Magnetic moments of Dy3EuPd4Ge4 (Pmmn)

The starting structure is that of DyPdGe (Pmmn), with the Dy on one of its sites replaced by Eu.

VASP relaxed the atoms and the lattice in PBE+U, with PBE PAW potentials (Ge_d, Pd, Eu, Dy_3), a 520 eV cutoff, Gaussian smearing of 0.1 eV, U = 6 eV on Eu f and 6×2×4 k-points along the computed cell's own vectors. The spins are collinear and spin–orbit coupling is left out, so no moment has an orbital part. An atom's moment is the part within a sphere round it, so the atoms' moments needn't add up to the cell's. In a test, a search of spin orders like the one below ended with antiparallel spins for three in four known antiferromagnets, and with parallel ones for seven in eight ferromagnets.

Computing times, on virtual CPUs of a shared Intel Xeon server
Method | k-points | Work | Runs | Total CPU time
PBE+U (VASP) | 6×2×4 | 1 cell of 24 atoms, relaxed | 3 | 33 h
A total includes any relaxation, mostly from another method's geometry, and further runs for band edges, spin states, other properties or references, whose cells and meshes can differ.

The 4f electrons of Dy are frozen in the core, as in Dy³⁺, so no computed moment includes theirs. By Hund's rules the free ion has 10 μB, from spin and orbit together, and a crystal's field can lower that. The PBE+U formation energy is against the pure elements, each relaxed by the same method, and has no fitted corrections. In a test on known compounds, such values lay typically 0.05 eV per atom from measured enthalpies, and over 0.18 in one case of ten. It doesn't show whether the crystal is stable against other compounds.

The crystal is orthorhombic, Pmmn (No. 59, origin choice 1), with a = 4.456 Å, b = 14.264 Å, c = 7.638 Å. These and the sites are of the conventional cell, and the computed one has 24 atoms.

Element | Site | Position | Spin moment in PBE+U, without the 4f electrons of Dy (μB)
Ge | 4e | 0, 0.1485, 0.5875 | 0.00
Ge | 4e | 0, 0.4021, 0.9046 | 0.00
Pd | 4e | 0, 0.1168, 0.9268 | 0.00
Pd | 4e | 0, 0.3423, 0.5832 | 0.00
Eu | 2b | 0, 1/2, 0.2851 | 6.70
Dy | 4e | 0, 0.2490, 0.2110 | 0.00
Dy | 2a | 0, 0, 0.2908 | 0.00

Property | Method and value
Net spin moment of the 24-atom cell, without the 4f electrons of Dy | PBE+U gives 14.14 μB
Formation energy | PBE+U gives −0.925 eV/atom
Volume | PBE+U gives 20.23 Å³ per atom

In PBE+U the state given has parallel spins, and no gap or one of under 0.1 eV. Its spins started with sizes of 7 μB on Eu. The crystal was first relaxed from a start with parallel spins, and one other pattern of signs was then tried at that geometry. The first state is the one given. The other had antiparallel spins that cancel, and lay within 1 meV per atom of Eu of it, above or below. So small a difference leaves the true order open. The relaxation kept the symmetry of the atoms and their starting spins. Any distortions of under 0.02 Å were then averaged out.